Relaxed structures: WGeSi

The amount of Bi in WGeSi was varied, by putting it in place of one Ge atom (next to 1 Ge, 4 Si and 5 W) in cells of 27 and 18 atoms. In each cell the atoms and the lattice relaxed.

WGeSi (Cm), relaxed in LAK (VASP):
{"group": "Cm", "cell": {"a": 12.705, "b": 3.283, "c": 8.009, "beta": 129.05}, "sites": [["Ge", "2a", 0.1668, 0.5, 0.3342], ["Ge", "2a", 0.17, 0.5, 0.0035], ["Ge", "2a", 0.4967, 0.5, 0.6601], ["Si", "2a", 0.3329, 0, 0.6755], ["Si", "2a", 0.3371, 0, 0.9987], ["Si", "2a", 0.4964, 0.5, 0.3319], ["W", "2a", 0.1688, 0.5, 0.666], ["W", "2a", 0.3358, 0, 0.3316], ["W", "2a", 0.4955, 0.5, 0.9985]]}

Bi substituting for Ge (next to 1 Ge, 4 Si and 5 W) in WGeSi (Cm), 11.1% Bi, relaxed in PBE (Quantum ESPRESSO):
27
Lattice="-6.4442 -4.9639 0.0532 6.4442 -4.9639 -0.0532 1.2939 -4.9639 6.317" pbc="T T T"
Ge -4.271 -6.627 0.043
Si -2.103 -4.958 0.017
Ge 2.174 -4.955 -0.01
Si -2.103 -1.66 0.017
Si 4.631 -5.021 2.044
W -3.812 -8.273 2.118
Si 4.715 -8.273 2.062
Si -1.813 -6.561 2.097
W 2.674 -6.595 2.06
W -3.77 -4.987 2.113
Ge 0.444 -4.953 2.11
Bi 0.41 -8.273 2.152
Ge -6.001 -6.629 2.163
Ge 3.016 -8.273 4.147
W -1.25 -11.587 4.209
Si 7.254 -8.273 4.203
Ge -3.446 -6.619 4.203
W -1.25 -4.96 4.209
Ge 2.998 -4.964 4.15
Si 0.813 -9.974 4.349
W -1.303 -8.273 4.31
Si 0.813 -6.572 4.349
Si -0.809 -13.237 6.304
W 1.229 -11.556 6.266
Ge -2.943 -8.273 6.338
W 1.256 -8.273 6.308
W 1.229 -4.99 6.266

Bi substituting for Ge (next to 1 Ge, 4 Si and 5 W) in WGeSi (Cm), 11.1% Bi, relaxed in LAK (VASP):
27
Lattice="-6.4243 -4.9669 0.0236 6.4243 -4.9669 -0.0236 1.3186 -4.9669 6.2907" pbc="T T T"
Ge -4.255 -6.631 0.028
Ge 2.169 -4.958 0.004
Si 4.615 -5.035 2.049
W -3.789 -8.278 2.089
Bi 0.409 -8.278 2.144
Si 4.706 -8.278 2.076
Si -1.809 -6.555 2.073
W 2.671 -6.601 2.063
W -3.754 -4.988 2.086
Ge 0.451 -4.953 2.098
Ge 0.451 -1.669 2.098
Ge 3.029 -8.278 4.138
Ge 3.014 -4.965 4.14
W -1.226 -11.595 4.181
Si 7.247 -8.278 4.216
Ge -3.411 -6.625 4.164
W -1.226 -4.961 4.181
Si 0.831 -9.986 4.335
W -1.275 -8.278 4.289
Si 0.831 -6.57 4.335
W 1.252 -11.564 6.24
W 1.252 -4.992 6.24
Si -0.774 -13.245 6.264
Si -0.772 -9.926 6.296
Ge -2.898 -8.278 6.293
W 1.282 -8.278 6.283
Si -0.772 -6.631 6.296

Bi substituting for Ge (next to 1 Ge, 4 Si and 5 W) in WGeSi (Cm), 16.7% Bi, relaxed in PBE (Quantum ESPRESSO):
18
Lattice="0.0022 -6.6452 -0.003 6.4791 1.6591 -0.0571 1.2973 -1.6589 6.3488" pbc="T T T"
Ge 2.173 -1.666 -0.006
Si 4.661 -5.056 2.05
W 2.723 -3.294 2.057
Bi 6.907 -3.317 2.094
Ge 0.451 -1.664 2.124
Si 4.674 -1.591 2.052
W 2.678 -0.034 2.064
Ge 3.022 -4.972 4.163
Ge 3.019 -1.671 4.165
W 5.213 0.001 4.17
Si 7.29 -5.041 4.321
W 5.176 -3.322 4.267
Si 7.284 -1.605 4.303
W 7.724 -3.285 6.224
Ge 3.538 -6.64 6.289
Si 5.663 -4.966 6.303
Si 5.655 -1.676 6.296
W 7.707 -0.038 6.251

Bi substituting for Ge (next to 1 Ge, 4 Si and 5 W) in WGeSi (Cm), 16.7% Bi, relaxed in LAK (VASP):
18
Lattice="0.0025 -6.6502 -0.0025 6.4605 1.6601 -0.0312 1.3189 -1.6606 6.3247" pbc="T T T"
Ge 2.17 -1.666 0.006
Si 4.647 -5.067 2.056
W 2.722 -3.299 2.058
Bi 6.886 -3.319 2.115
Ge 0.456 -1.667 2.113
Si 4.655 -1.585 2.055
W 2.674 -0.031 2.064
Ge 3.036 -4.975 4.154
Ge 3.032 -1.674 4.155
W 5.218 0 4.166
Si 7.287 -5.05 4.333
W 5.18 -3.327 4.277
Si 7.281 -1.603 4.321
W 7.729 -3.29 6.229
Ge 3.563 -6.646 6.274
Si 5.676 -4.966 6.294
Si 5.671 -1.682 6.288
W 7.708 -0.035 6.253
